Relaxed structures: Mg2Zn3S3Se2

In Mg2Zn3S3Se2, every Mg atom was replaced by Be or Cd. Each began in the structure of Mg2Zn3S3Se2, and the atoms and the lattice relaxed within its symmetry.

Cd2Zn3S3Se2 (R3m), relaxed in PBEsol (VASP):
{"group": "R3m", "cell": {"a": 3.978, "c": 49.517}, "sites": [["Cd", "3a", 0, 0, 0.2721], ["Cd", "3a", 0, 0, 0.5291], ["S", "3a", 0, 0, 0.0795], ["S", "3a", 0, 0, 0.6852], ["S", "3a", 0, 0, 0.9582], ["Se", "3a", 0, 0, 0.2194], ["Se", "3a", 0, 0, 0.4764], ["Zn", "3a", 0, 0, 0.0049], ["Zn", "3a", 0, 0, 0.1262], ["Zn", "3a", 0, 0, 0.7322]]}

Cd2Zn3S3Se2 (R3m), held on the lattice of Mg2Zn3S3Se2, relaxed in PBEsol (VASP):
{"group": "R3m", "cell": {"a": 3.935, "c": 48.779}, "sites": [["Cd", "3a", 0, 0, 0.2721], ["Cd", "3a", 0, 0, 0.5289], ["S", "3a", 0, 0, 0.0793], ["S", "3a", 0, 0, 0.6852], ["S", "3a", 0, 0, 0.9583], ["Se", "3a", 0, 0, 0.2194], ["Se", "3a", 0, 0, 0.4762], ["Zn", "3a", 0, 0, 0.0052], ["Zn", "3a", 0, 0, 0.1262], ["Zn", "3a", 0, 0, 0.7324]]}
